Crystal record: Sc3In2AlN6 (P3m1)

The starting structure is that of InN (P6_3mc), with 1/2 of the In replaced by Sc and 1/6 of the In replaced by Al in one ordered arrangement.

Method
PBE: plane-wave DFT (VASP), gave the structure
B3LYP: hybrid DFT (VASP), at the PBE geometry
PET-MAD-S 1.6: machine-learned potential, relaxed for itself
r2SCAN: meta-GGA DFT (VASP), at the PBE geometry

Computing times, on virtual CPUs of a shared server
Method | k-points | One run
PBE (VASP) | 8×8×2 | 5 min on 1 CPU
r2SCAN (VASP) | 8×8×2 | 12 min on 2 CPUs
B3LYP (VASP) | 5×5×1 | 20 min on 4 CPUs
PET-MAD-S 1.6 | n/a | under 1 s on 1 CPU
One run is the wall time to compute the 12-atom cell from scratch, at fixed geometry with those k-points, plus any analysis of its bands, orbitals and charges, which differs between methods.

Structure
The crystal is trigonal (P3m1). Its primitive cell in fractional coordinates:
a, b, c = 3.49, 3.49, 16.372 Å; α, β, γ = 90°, 90°, 120°
N 0 0 0.301
N 0.3333 0.6667 0.1382
N 0 0 0.612
N 0.3333 0.6667 0.467
N 0 0 0.9571
N 0.3333 0.6667 0.7912
Al 0 0 0.4965
Sc 0 0 0.1725
Sc 0.3333 0.6667 0.3376
Sc 0 0 0.8275
In 0.3333 0.6667 0.0031
In 0.3333 0.6667 0.6563

Sc has 4 N at 2.09 to 2.12 Å; Al has 4 N at 1.89 to 2.07 Å; In has 4 N at 2.14 to 2.21 Å.

Properties
Property | Method and value
Band gap (eV) | PBE gives 1.52, B3LYP gives 3.01, r2SCAN gives 1.89
Formation energy (eV/atom) | PBE gives −0.974, PET-MAD-S 1.6 gives −1.219
Volume per atom (Å³) | PBE gives 14.39, PET-MAD-S 1.6 gives 14.10
Bulk modulus (GPa) | PET-MAD-S 1.6 gives 145
Harmonic-mean electron mass (m_e) | PBE gives 0.260
Harmonic-mean hole mass (m_e) | PBE gives 0.87

In PBE the gap is direct; the valence edge is mainly N p; the conduction edge is mainly N s and In s.

Stability
At 0 K, PET-MAD-S 1.6 finds no imaginary vibration in a supercell of 48 atoms.